Orthorhombic Sn2ZnO3 from first principles

The starting structure is that of SnO (P4/nmm), with 1/3 of the Sn replaced by Zn in one ordered arrangement.

Method
The geometry is from rev-vdW-DF2 (VASP, 520 eV cutoff) under symmetry constraints.

Computing times, on virtual CPUs of a shared server
Method | k-points | One run
rev-vdW-DF2 (VASP) | 7×7×7 | 3.1 min on 16 CPUs
One run is the wall time to compute the 12-atom cell from scratch, at fixed geometry with those k-points, plus any analysis of its bands, orbitals and charges, which differs between methods.

A machine-learned potential finds that this structure, once disturbed, distorts and gains at least 34 meV per atom. The density of states is a broadened average over interpolated bands, and can be 20% or more from the value at the Fermi level itself.

Structure
The crystal is orthorhombic, Cmme (No. 67), with a = 5.490 Å, b = 16.492 Å, c = 4.788 Å. Its sites are O 4a (1/4, 0, 0), 8j (1/4, 0.1649, 0); Zn 4g (0, 1/4, 0.092); Sn 8m (0, 0.5826, 0.239).

Stability
At 0 K, local-orbital LDA in the program CP2K finds it unstable against strain.

Properties
Formation energy (eV/atom): rev-vdW-DF2 gives −1.331
Volume per atom (Å³): rev-vdW-DF2 gives 18.06
Density of states within 0.4 eV of E_F (states/eV per atom): rev-vdW-DF2 gives 0.05

It has no band gap in rev-vdW-DF2.